Crystal record: KRbZnAsH (Pm)

This crystal was built from K2ZnAsH (P21/m) by replacing 50% of the K by Rb in an ordered pattern.

Method
We optimised the atoms and lattice with plane-wave r2SCAN in our DFT code, keeping the symmetry. For comparison we relaxed it with the hybrid HSE06 (VASP) and PBEsol (our DFT code).

Computing times, on virtual CPUs of a shared AMD EPYC server
Method | k-points | One run
r2SCAN (our DFT code) | 4×6×3 | 78 s on 1 CPU
PBEsol (our DFT code) | 4×6×3 | 36 s on 1 CPU
r2SCAN+rVV10 (our DFT code) | 4×6×3 | 42 s on 1 CPU
MS0 (VASP) | 4×6×3 | not given
HSE06 (VASP) | 3×4×2 | not given
HSE06 (our DFT code) | 3×4×2 | 94 s on 1 CPU
One run is the wall time to compute the 10-atom cell from scratch, at fixed geometry with those k-points, plus any analysis of its bands, orbitals and charges, which differs between methods. Semilocal runs correct the energies, forces and stresses of HSE06 (VASP) and HSE06 (our DFT code) for a coarse k-mesh, and a single run's time leaves them out.

The HSE06 k-mesh is coarse, which can put its gap about 0.05 eV off.

Structure
Monoclinic, Pm (No. 6), with a = 7.079 Å, b = 4.186 Å, c = 9.746 Å, β = 109.6°
H 1b (0.792, 1/2, 0.824), 1a (0.203, 0, 0.175)
K 1b (0.198, 1/2, 0.409), 1b (0.229, 1/2, 0.954)
Rb 1a (0.813, 0, 0.595), 1a (0.782, 0, 0.048)
Zn 1b (0.537, 1/2, 0.755), 1a (0.455, 0, 0.243)
As 1b (0.635, 1/2, 0.284), 1a (0.355, 0, 0.713)

Properties
Property | r2SCAN | HSE06 | PBEsol
Band gap (eV) | 1.97 | 2.28 | 1.58
Formation energy (eV/atom) | −0.463 | −0.400 | −0.336
Volume per atom (Å³) | 27.20 | 27.69 | 26.48
Mean static permittivity | 9.3 | n/a | 10.5
Bulk modulus (GPa) | n/a | n/a | 20
Harmonic-mean electron mass (m_e) | 0.384 | n/a | 0.352

In r2SCAN the gap is indirect; the valence edge is mainly As p. The hybrid SCAN0 in the program VASP has no result, as its relaxation didn't settle in 14 steps.

Stability
At 0 K, r2SCAN finds no imaginary vibration at the zone centre. Its r2SCAN energy of mixing from K2ZnAsH and Rb2ZnAsH in the P21/m structure is +5 meV/atom.